Relaxed structures: Sc7InN8

Biaxial strain was applied to Sc7InN8 in the (001) plane. Positive strain is tensile. Indices refer to the conventional cell of the ordered crystal (P2/m). On the cubic axes of the simpler crystal in which Sc and In aren't told apart, (001) is of the type {111}. The atoms and the rest of the lattice relaxed, so that the only stress is the imposed one.

Sc7InN8 (P2/m), -3% biaxial strain in the (001) plane, relaxed in PBE (VASP):
{"group": "P2/m", "cell": {"a": 5.397, "b": 3.12, "c": 10.77, "beta": 99.46}, "sites": [["In", "1g", 0.5, 0, 0.5], ["N", "2m", 0.1141, 0, 0.3719], ["N", "2m", 0.3734, 0, 0.1246], ["N", "2n", 0.1253, 0.5, 0.8765], ["N", "2n", 0.3714, 0.5, 0.6314], ["Sc", "1a", 0, 0, 0], ["Sc", "1e", 0.5, 0.5, 0], ["Sc", "1f", 0, 0.5, 0.5], ["Sc", "2m", 0.2508, 0, 0.7515], ["Sc", "2n", 0.2481, 0.5, 0.2483]]}

Sc7InN8 (P2/m), -1.5% biaxial strain in the (001) plane, relaxed in PBE (VASP):
{"group": "P2/m", "cell": {"a": 5.48, "b": 3.168, "c": 10.703, "beta": 99.65}, "sites": [["In", "1g", 0.5, 0, 0.5], ["N", "2m", 0.1136, 0, 0.3717], ["N", "2m", 0.3732, 0, 0.1247], ["N", "2n", 0.1255, 0.5, 0.8765], ["N", "2n", 0.3714, 0.5, 0.6312], ["Sc", "1a", 0, 0, 0], ["Sc", "1e", 0.5, 0.5, 0], ["Sc", "1f", 0, 0.5, 0.5], ["Sc", "2m", 0.2509, 0, 0.7514], ["Sc", "2n", 0.2479, 0.5, 0.2484]]}

Sc7InN8 (P2/m), +1.5% biaxial strain in the (001) plane, relaxed in PBE (VASP):
{"group": "P2/m", "cell": {"a": 5.647, "b": 3.265, "c": 10.574, "beta": 100.03}, "sites": [["In", "1g", 0.5, 0, 0.5], ["N", "2m", 0.1126, 0, 0.3714], ["N", "2m", 0.3731, 0, 0.1249], ["N", "2n", 0.1256, 0.5, 0.8765], ["N", "2n", 0.3713, 0.5, 0.6308], ["Sc", "1a", 0, 0, 0], ["Sc", "1e", 0.5, 0.5, 0], ["Sc", "1f", 0, 0.5, 0.5], ["Sc", "2m", 0.251, 0, 0.7511], ["Sc", "2n", 0.2477, 0.5, 0.2486]]}

Sc7InN8 (P2/m), +3% biaxial strain in the (001) plane, relaxed in PBE (VASP):
{"group": "P2/m", "cell": {"a": 5.731, "b": 3.313, "c": 10.511, "beta": 100.22}, "sites": [["In", "1g", 0.5, 0, 0.5], ["N", "2m", 0.112, 0, 0.3713], ["N", "2m", 0.3729, 0, 0.1251], ["N", "2n", 0.1257, 0.5, 0.8766], ["N", "2n", 0.3711, 0.5, 0.6306], ["Sc", "1a", 0, 0, 0], ["Sc", "1e", 0.5, 0.5, 0], ["Sc", "1f", 0, 0.5, 0.5], ["Sc", "2m", 0.251, 0, 0.751], ["Sc", "2n", 0.2476, 0.5, 0.2486]]}

Sc7InN8 (P2/m), +3% biaxial strain in the (001) plane, other dimensions held, relaxed in PBE (VASP):
{"group": "P2/m", "cell": {"a": 5.731, "b": 3.313, "c": 10.648, "beta": 100.12}, "sites": [["In", "1g", 0.5, 0, 0.5], ["N", "2m", 0.112, 0, 0.3713], ["N", "2m", 0.3729, 0, 0.125], ["N", "2n", 0.1256, 0.5, 0.8765], ["N", "2n", 0.3711, 0.5, 0.6307], ["Sc", "1a", 0, 0, 0], ["Sc", "1e", 0.5, 0.5, 0], ["Sc", "1f", 0, 0.5, 0.5], ["Sc", "2m", 0.2508, 0, 0.7509], ["Sc", "2n", 0.2474, 0.5, 0.2484]]}
